Relaxed structures: Na2NiVF7

One point defect at a time was put into Na2NiVF7: V vacancy; V-on-Ni antisite. The perfect cell has 44 atoms. Its lattice was held, and the atoms relaxed.

Na2NiVF7 (Imma), spin-polarized, not the ground state, relaxed in HSE06:
{"group": "Imma", "cell": {"a": 7.259, "b": 10.342, "c": 7.468}, "sites": [["F", "4e", 0, 0.25, 0.1494], ["F", "8h", 0, 0.0899, 0.7279], ["F", "16j", 0.2002, 0.1154, 0.4364], ["Na", "4a", 0, 0, 0], ["Na", "4d", 0.25, 0.25, 0.75], ["Ni", "4c", 0.25, 0.25, 0.25], ["V", "4b", 0, 0, 0.5]]}

Na2NiVF7 (Imma), spin-polarized, not the ground state, relaxed in r2SCAN+rVV10:
{"group": "Imma", "cell": {"a": 7.174, "b": 10.215, "c": 7.364}, "sites": [["F", "4e", 0, 0.25, 0.1463], ["F", "8h", 0, 0.0915, 0.7306], ["F", "16j", 0.2041, 0.1161, 0.4389], ["Na", "4a", 0, 0, 0], ["Na", "4d", 0.25, 0.25, 0.75], ["Ni", "4c", 0.25, 0.25, 0.25], ["V", "4b", 0, 0, 0.5]]}

A neutral V vacancy in Na2NiVF7 (Imma), 44-atom cell, spin-polarized, not the ground state, relaxed in HSE06:
{"group": "P2/m", "cell": {"a": 7.468, "b": 7.259, "c": 10.342, "beta": 90.0}, "sites": [["F", "2m", 0.1709, 0, 0.8371], ["F", "2m", 0.1852, 0, 0.2559], ["F", "2m", 0.2737, 0, 0.5529], ["F", "2n", 0.2088, 0.5, 0.9093], ["F", "2n", 0.2157, 0.5, 0.5812], ["F", "2n", 0.3392, 0.5, 0.3074], ["F", "4o", 0.0632, 0.3073, 0.3901], ["F", "4o", 0.0783, 0.3179, 0.1104], ["F", "4o", 0.446, 0.2611, 0.126], ["F", "4o", 0.4621, 0.1887, 0.3827], ["Na", "1a", 0, 0, 0], ["Na", "1c", 0, 0, 0.5], ["Na", "1e", 0.5, 0.5, 0], ["Na", "1h", 0.5, 0.5, 0.5], ["Na", "4o", 0.2971, 0.2399, 0.7843], ["Ni", "4o", 0.2634, 0.2549, 0.2505], ["V", "1b", 0, 0.5, 0], ["V", "1f", 0, 0.5, 0.5], ["V", "1g", 0.5, 0, 0.5]]}

A neutral V vacancy in Na2NiVF7 (Imma), 44-atom cell, spin-polarized, not the ground state, relaxed in PBEsol:
{"group": "P2/m", "cell": {"a": 7.404, "b": 7.206, "c": 10.23, "beta": 90.0}, "sites": [["F", "2m", 0.1722, 0, 0.8359], ["F", "2m", 0.1809, 0, 0.2543], ["F", "2m", 0.2733, 0, 0.563], ["F", "2n", 0.2129, 0.5, 0.9051], ["F", "2n", 0.2221, 0.5, 0.5878], ["F", "2n", 0.3398, 0.5, 0.2976], ["F", "4o", 0.0657, 0.3049, 0.3881], ["F", "4o", 0.0806, 0.3151, 0.1112], ["F", "4o", 0.4448, 0.2516, 0.126], ["F", "4o", 0.4525, 0.1937, 0.3831], ["Na", "1a", 0, 0, 0], ["Na", "1c", 0, 0, 0.5], ["Na", "1e", 0.5, 0.5, 0], ["Na", "1h", 0.5, 0.5, 0.5], ["Na", "4o", 0.2934, 0.2434, 0.7743], ["Ni", "4o", 0.2617, 0.2539, 0.2503], ["V", "1b", 0, 0.5, 0], ["V", "1f", 0, 0.5, 0.5], ["V", "1g", 0.5, 0, 0.5]]}

A neutral V vacancy in Na2NiVF7 (Imma), 44-atom cell, spin-polarized, not the ground state, relaxed in r2SCAN:
{"group": "P2/m", "cell": {"a": 7.408, "b": 7.203, "c": 10.267, "beta": 90.0}, "sites": [["F", "2m", 0.1735, 0, 0.8368], ["F", "2m", 0.1825, 0, 0.2547], ["F", "2m", 0.2725, 0, 0.5599], ["F", "2n", 0.2127, 0.5, 0.908], ["F", "2n", 0.2213, 0.5, 0.5855], ["F", "2n", 0.3383, 0.5, 0.3047], ["F", "4o", 0.0629, 0.304, 0.3882], ["F", "4o", 0.0779, 0.315, 0.1121], ["F", "4o", 0.4465, 0.2578, 0.1268], ["F", "4o", 0.4568, 0.1921, 0.383], ["Na", "1a", 0, 0, 0], ["Na", "1c", 0, 0, 0.5], ["Na", "1e", 0.5, 0.5, 0], ["Na", "1h", 0.5, 0.5, 0.5], ["Na", "4o", 0.2937, 0.2439, 0.7763], ["Ni", "4o", 0.2618, 0.2547, 0.2507], ["V", "1b", 0, 0.5, 0], ["V", "1f", 0, 0.5, 0.5], ["V", "1g", 0.5, 0, 0.5]]}

A neutral V vacancy in Na2NiVF7 (Imma), 44-atom cell, spin-polarized, not the ground state, relaxed in r2SCAN+rVV10:
{"group": "P2/m", "cell": {"a": 7.364, "b": 7.174, "c": 10.215, "beta": 90.0}, "sites": [["F", "2m", 0.1734, 0, 0.8358], ["F", "2m", 0.1814, 0, 0.2557], ["F", "2m", 0.2716, 0, 0.561], ["F", "2n", 0.2142, 0.5, 0.9079], ["F", "2n", 0.2229, 0.5, 0.5869], ["F", "2n", 0.3398, 0.5, 0.3037], ["F", "4o", 0.0629, 0.3032, 0.3879], ["F", "4o", 0.0769, 0.314, 0.1126], ["F", "4o", 0.4477, 0.2559, 0.1263], ["F", "4o", 0.4572, 0.1933, 0.383], ["Na", "1a", 0, 0, 0], ["Na", "1c", 0, 0, 0.5], ["Na", "1e", 0.5, 0.5, 0], ["Na", "1h", 0.5, 0.5, 0.5], ["Na", "4o", 0.292, 0.2454, 0.7738], ["Ni", "4o", 0.2621, 0.2544, 0.2505], ["V", "1b", 0, 0.5, 0], ["V", "1f", 0, 0.5, 0.5], ["V", "1g", 0.5, 0, 0.5]]}

A neutral V-on-Ni antisite in Na2NiVF7 (Imma), 44-atom cell, spin-polarized, not the ground state, relaxed in HSE06:
{"group": "P2/m", "cell": {"a": 7.259, "b": 10.342, "c": 7.468, "beta": 90.0}, "sites": [["F", "2m", 0.2506, 0, 0.3995], ["F", "2n", 0.2553, 0.5, 0.1103], ["F", "4o", 0.0487, 0.3632, 0.8085], ["F", "4o", 0.0497, 0.133, 0.6864], ["F", "4o", 0.248, 0.159, 0.9789], ["F", "4o", 0.2525, 0.3395, 0.52], ["F", "4o", 0.4454, 0.3655, 0.8154], ["F", "4o", 0.4496, 0.134, 0.687], ["Na", "1a", 0, 0, 0], ["Na", "1d", 0.5, 0, 0], ["Na", "1f", 0, 0.5, 0.5], ["Na", "1h", 0.5, 0.5, 0.5], ["Na", "4o", 0.2526, 0.2473, 0.2512], ["Ni", "1c", 0, 0, 0.5], ["Ni", "1e", 0.5, 0.5, 0], ["Ni", "1g", 0.5, 0, 0.5], ["V", "1b", 0, 0.5, 0], ["V", "4o", 0.2492, 0.2488, 0.7489]]}

A neutral V-on-Ni antisite in Na2NiVF7 (Imma), 44-atom cell, spin-polarized, not the ground state, relaxed in PBEsol:
{"group": "P2/m", "cell": {"a": 7.206, "b": 10.23, "c": 7.404, "beta": 90.0}, "sites": [["F", "2m", 0.2492, 0, 0.3953], ["F", "2n", 0.2495, 0.5, 0.1002], ["F", "4o", 0.047, 0.3683, 0.8184], ["F", "4o", 0.047, 0.1346, 0.6883], ["F", "4o", 0.2458, 0.3432, 0.5221], ["F", "4o", 0.2507, 0.1565, 0.9818], ["F", "4o", 0.4534, 0.3663, 0.8116], ["F", "4o", 0.4543, 0.1323, 0.6886], ["Na", "1a", 0, 0, 0], ["Na", "1d", 0.5, 0, 0], ["Na", "1f", 0, 0.5, 0.5], ["Na", "1h", 0.5, 0.5, 0.5], ["Na", "4o", 0.2556, 0.2336, 0.263], ["Ni", "1c", 0, 0, 0.5], ["Ni", "1e", 0.5, 0.5, 0], ["Ni", "1g", 0.5, 0, 0.5], ["V", "1b", 0, 0.5, 0], ["V", "4o", 0.2509, 0.2495, 0.7523]]}

A neutral V-on-Ni antisite in Na2NiVF7 (Imma), 44-atom cell, spin-polarized, not the ground state, relaxed in r2SCAN:
{"group": "P2/m", "cell": {"a": 7.203, "b": 10.267, "c": 7.408, "beta": 90.0}, "sites": [["F", "2m", 0.2497, 0, 0.3965], ["F", "2n", 0.2517, 0.5, 0.1034], ["F", "4o", 0.0447, 0.3664, 0.8163], ["F", "4o", 0.0465, 0.1342, 0.6876], ["F", "4o", 0.2472, 0.3428, 0.5202], ["F", "4o", 0.2493, 0.1576, 0.9829], ["F", "4o", 0.4534, 0.3662, 0.8124], ["F", "4o", 0.4537, 0.1328, 0.6884], ["Na", "1a", 0, 0, 0], ["Na", "1d", 0.5, 0, 0], ["Na", "1f", 0, 0.5, 0.5], ["Na", "1h", 0.5, 0.5, 0.5], ["Na", "4o", 0.2543, 0.2368, 0.2602], ["Ni", "1c", 0, 0, 0.5], ["Ni", "1e", 0.5, 0.5, 0], ["Ni", "1g", 0.5, 0, 0.5], ["V", "1b", 0, 0.5, 0], ["V", "4o", 0.2507, 0.2497, 0.7514]]}

A neutral V-on-Ni antisite in Na2NiVF7 (Imma), 44-atom cell, spin-polarized, not the ground state, relaxed in r2SCAN+rVV10:
{"group": "P2/m", "cell": {"a": 7.174, "b": 10.215, "c": 7.364, "beta": 90.0}, "sites": [["F", "2m", 0.2503, 0, 0.3955], ["F", "2n", 0.2514, 0.5, 0.1056], ["F", "4o", 0.0444, 0.3658, 0.8155], ["F", "4o", 0.0446, 0.1336, 0.689], ["F", "4o", 0.2473, 0.3436, 0.5192], ["F", "4o", 0.2492, 0.1572, 0.9836], ["F", "4o", 0.4536, 0.1329, 0.689], ["F", "4o", 0.4551, 0.3667, 0.811], ["Na", "1a", 0, 0, 0], ["Na", "1d", 0.5, 0, 0], ["Na", "1f", 0, 0.5, 0.5], ["Na", "1h", 0.5, 0.5, 0.5], ["Na", "4o", 0.2542, 0.238, 0.2594], ["Ni", "1c", 0, 0, 0.5], ["Ni", "1e", 0.5, 0.5, 0], ["Ni", "1g", 0.5, 0, 0.5], ["V", "1b", 0, 0.5, 0], ["V", "4o", 0.2506, 0.2496, 0.7511]]}
